Relaxed structures: SnTe

One point defect at a time was put into strained SnTe: Sn vacancy; Te-on-Sn antisite; Sn-on-Te antisite. The perfect cell has 32 atoms. Its lattice was held, and the atoms relaxed.

SnTe (R-3m), under +0.75% of biaxial strain in the (0001) plane, relaxed in PBEsol (GPAW):
{"group": "R-3m", "cell": {"a": 4.481, "c": 10.758}, "sites": [["Sn", "3b", 0, 0, 0.5], ["Te", "3a", 0, 0, 0]]}

SnTe (R-3m), under +0.75% of biaxial strain in the (0001) plane, relaxed in LDA (CP2K):
{"group": "R-3m", "cell": {"a": 4.481, "c": 10.685}, "sites": [["Sn", "3b", 0, 0, 0.5], ["Te", "3a", 0, 0, 0]]}

A neutral Sn vacancy in SnTe (R-3m), under +0.75% of biaxial strain in the (0001) plane, 32-atom cell, relaxed in PBEsol (GPAW):
{"group": "R-3m", "cell": {"a": 17.922, "c": 10.758}, "sites": [["Sn", "9e", 0, 0.5, 0], ["Sn", "18f", 0, 0.2479, 0], ["Sn", "18h", 0.0824, 0.1647, 0.6705], ["Te", "3b", 0, 0, 0.5], ["Te", "9d", 0, 0.5, 0.5], ["Te", "18g", 0, 0.25, 0.5], ["Te", "18h", 0.0839, 0.1678, 0.1672]]}

A neutral Sn vacancy in SnTe (R-3m), under +0.75% of biaxial strain in the (0001) plane, 32-atom cell, relaxed in AM05 (VASP):
{"group": "R-3m", "cell": {"a": 17.922, "c": 10.847}, "sites": [["Sn", "9e", 0, 0.5, 0], ["Sn", "18f", 0, 0.2478, 0], ["Sn", "18h", 0.0824, 0.1648, 0.6704], ["Te", "3b", 0, 0, 0.5], ["Te", "9d", 0, 0.5, 0.5], ["Te", "18g", 0, 0.2501, 0.5], ["Te", "18h", 0.0841, 0.1682, 0.168]]}

A neutral Sn vacancy in SnTe (R-3m), under +0.75% of biaxial strain in the (0001) plane, 32-atom cell, relaxed in LDA (CP2K):
{"group": "R-3m", "cell": {"a": 17.922, "c": 10.685}, "sites": [["Sn", "9e", 0, 0.5, 0], ["Sn", "18f", 0, 0.2482, 0], ["Sn", "18h", 0.0823, 0.1647, 0.6707], ["Te", "3b", 0, 0, 0.5], ["Te", "9d", 0, 0.5, 0.5], ["Te", "18g", 0, 0.25, 0.5], ["Te", "18h", 0.0842, 0.1684, 0.1674]]}

A neutral Te-on-Sn antisite in SnTe (R-3m), under +0.75% of biaxial strain in the (0001) plane, 32-atom cell, relaxed in PBEsol (GPAW):
{"group": "R-3m", "cell": {"a": 17.922, "c": 10.758}, "sites": [["Sn", "9e", 0, 0.5, 0], ["Sn", "18f", 0, 0.251, 0], ["Sn", "18h", 0.0835, 0.1671, 0.6658], ["Te", "3a", 0, 0, 0], ["Te", "3b", 0, 0, 0.5], ["Te", "9d", 0, 0.5, 0.5], ["Te", "18g", 0, 0.2493, 0.5], ["Te", "18h", 0.0851, 0.1703, 0.1686]]}

A neutral Te-on-Sn antisite in SnTe (R-3m), under +0.75% of biaxial strain in the (0001) plane, 32-atom cell, relaxed in AM05 (VASP):
{"group": "R-3m", "cell": {"a": 17.922, "c": 10.847}, "sites": [["Sn", "9e", 0, 0.5, 0], ["Sn", "18f", 0, 0.251, 0], ["Sn", "18h", 0.0836, 0.1672, 0.6656], ["Te", "3a", 0, 0, 0], ["Te", "3b", 0, 0, 0.5], ["Te", "9d", 0, 0.5, 0.5], ["Te", "18g", 0, 0.2496, 0.5], ["Te", "18h", 0.0851, 0.1702, 0.1692]]}

A neutral Te-on-Sn antisite in SnTe (R-3m), under +0.75% of biaxial strain in the (0001) plane, 32-atom cell, relaxed in LDA (CP2K):
{"group": "R-3m", "cell": {"a": 17.922, "c": 10.685}, "sites": [["Sn", "9e", 0, 0.5, 0], ["Sn", "18f", 0, 0.2509, 0], ["Sn", "18h", 0.0836, 0.1672, 0.6655], ["Te", "3a", 0, 0, 0], ["Te", "3b", 0, 0, 0.5], ["Te", "9d", 0, 0.5, 0.5], ["Te", "18g", 0, 0.249, 0.5], ["Te", "18h", 0.0856, 0.1712, 0.1689]]}

A neutral Sn-on-Te antisite in SnTe (R-3m), under +0.75% of biaxial strain in the (0001) plane, 32-atom cell, relaxed in PBEsol (GPAW):
{"group": "R-3m", "cell": {"a": 17.922, "c": 10.758}, "sites": [["Sn", "3a", 0, 0, 0], ["Sn", "3b", 0, 0, 0.5], ["Sn", "9e", 0, 0.5, 0], ["Sn", "18f", 0, 0.2502, 0], ["Sn", "18h", 0.0809, 0.1617, 0.6622], ["Te", "9d", 0, 0.5, 0.5], ["Te", "18g", 0, 0.2501, 0.5], ["Te", "18h", 0.0833, 0.1666, 0.1666]]}

A neutral Sn-on-Te antisite in SnTe (R-3m), under +0.75% of biaxial strain in the (0001) plane, 32-atom cell, relaxed in AM05 (VASP):
{"group": "R-3m", "cell": {"a": 17.922, "c": 10.847}, "sites": [["Sn", "3a", 0, 0, 0], ["Sn", "3b", 0, 0, 0.5], ["Sn", "9e", 0, 0.5, 0], ["Sn", "18f", 0, 0.2502, 0], ["Sn", "18h", 0.0809, 0.1617, 0.6621], ["Te", "9d", 0, 0.5, 0.5], ["Te", "18g", 0, 0.25, 0.5], ["Te", "18h", 0.0833, 0.1666, 0.1667]]}

A neutral Sn-on-Te antisite in SnTe (R-3m), under +0.75% of biaxial strain in the (0001) plane, 32-atom cell, relaxed in LDA (CP2K):
{"group": "R-3m", "cell": {"a": 17.922, "c": 10.685}, "sites": [["Sn", "3a", 0, 0, 0], ["Sn", "3b", 0, 0, 0.5], ["Sn", "9e", 0, 0.5, 0], ["Sn", "18f", 0, 0.2504, 0], ["Sn", "18h", 0.0803, 0.1606, 0.6616], ["Te", "9d", 0, 0.5, 0.5], ["Te", "18g", 0, 0.25, 0.5], ["Te", "18h", 0.0833, 0.1665, 0.1667]]}
